Relaxed structures: CuClI

Films of CuClI were cut with (010) or (100) faces. Each has the bulk's composition, and bare surfaces. Indices refer to the conventional cell of the ordered crystal (P-1). The in-plane lattice was held at the bulk's, and all atoms relaxed.

CuClI (P-1), relaxed in PBEsol (our DFT code):
{"group": "P-1", "cell": {"a": 4.121, "b": 6.439, "c": 6.598, "alpha": 65.08, "beta": 76.08, "gamma": 80.75}, "sites": [["Cl", "2i", 0.0976, 0.4732, 0.226], ["Cu", "2i", 0.2296, 0.2642, 0.0063], ["I", "2i", 0.4267, 0.053, 0.7346]]}

CuClI (P-1), relaxed in LDA (CP2K):
{"group": "P-1", "cell": {"a": 3.99, "b": 6.295, "c": 6.57, "alpha": 62.62, "beta": 76.81, "gamma": 83.72}, "sites": [["Cl", "2i", 0.1089, 0.4644, 0.23], ["Cu", "2i", 0.1995, 0.2525, 0.0191], ["I", "2i", 0.4107, 0.0647, 0.7284]]}

The (010) surface of CuClI (P-1), 11.7 Å film, relaxed in PBEsol (our DFT code):
12
Lattice="4.1214 -0.0007 0 -1.585 6.4039 0 0 0 24.0333" pbc="T T F"
I 1.159 5.728 5.87
Cu 2.666 0.398 8.032
Cl 2.867 2.477 9.012
Cl -0.902 6.315 9.091
Cu 0.452 1.857 10.328
I 0.42 4.118 11.654
I 1.628 0.963 12.38
Cu 1.597 3.224 13.706
Cl 1.366 5.17 14.942
Cl 3.303 2.604 15.022
Cu -0.617 4.683 16.002
I -0.696 5.758 18.163

The (010) surface of CuClI (P-1), 11.7 Å film, relaxed in LDA (CP2K):
12
Lattice="3.9663 0.0081 0 -1.5118 6.3628 0 0 0 24.0333" pbc="T T F"
I 1.046 5.678 5.862
Cu 2.525 0.237 8.118
Cl 2.637 2.381 9.041
Cl -0.954 6.109 9.185
Cu 0.553 1.859 10.23
I 0.469 4.126 11.601
I 1.513 0.929 12.432
Cu 1.429 3.196 13.803
Cl 1.424 5.309 14.848
Cl 3.312 2.683 14.992
Cu -0.543 4.819 15.915
I -0.575 5.74 18.171

The (100) surface of CuClI (P-1), 12.0 Å film, relaxed in PBEsol (our DFT code):
18
Lattice="6.5971 0.0011 0 -2.7144 5.8393 0 0 0 24.3892" pbc="T T F"
I -0.756 5.708 6.787
Cu 0.308 1.128 8.138
Cl 4.984 2.221 8.125
Cl 1.53 2.982 8.709
Cu -0.514 4.062 8.819
I 3.689 5.096 9.945
I 0.435 5.684 10.61
Cu 0.981 0.981 11.42
Cl -0.895 2.186 11.843
Cl 2.139 2.57 12.546
Cu 0.263 3.775 12.969
I -1.906 4.911 13.779
I 1.438 5.5 14.444
Cu 1.759 0.694 15.57
Cl -0.286 1.774 15.681
Cl 2.857 2.536 16.265
Cu 0.936 3.628 16.251
I -0.714 4.887 17.602

The (100) surface of CuClI (P-1), 12.0 Å film, relaxed in LDA (CP2K):
18
Lattice="6.5396 -0.0972 0 -2.7777 5.6845 0 0 0 24.3892" pbc="T T F"
I -0.801 5.39 6.788
Cu 0.237 0.916 8.09
Cl 4.844 1.869 8.087
Cl 1.443 2.729 8.735
Cu -0.599 3.782 8.861
I 3.581 4.687 9.977
I 0.371 5.476 10.632
Cu 0.941 0.842 11.539
Cl -0.929 2.093 11.778
Cl 2.092 2.486 12.611
Cu 0.221 3.737 12.85
I -1.986 4.787 13.757
I 1.343 5.478 14.412
Cu 1.761 0.796 15.528
Cl -0.28 1.85 15.654
Cl 2.858 2.612 16.302
Cu 0.926 3.663 16.299
I -0.814 4.873 17.602
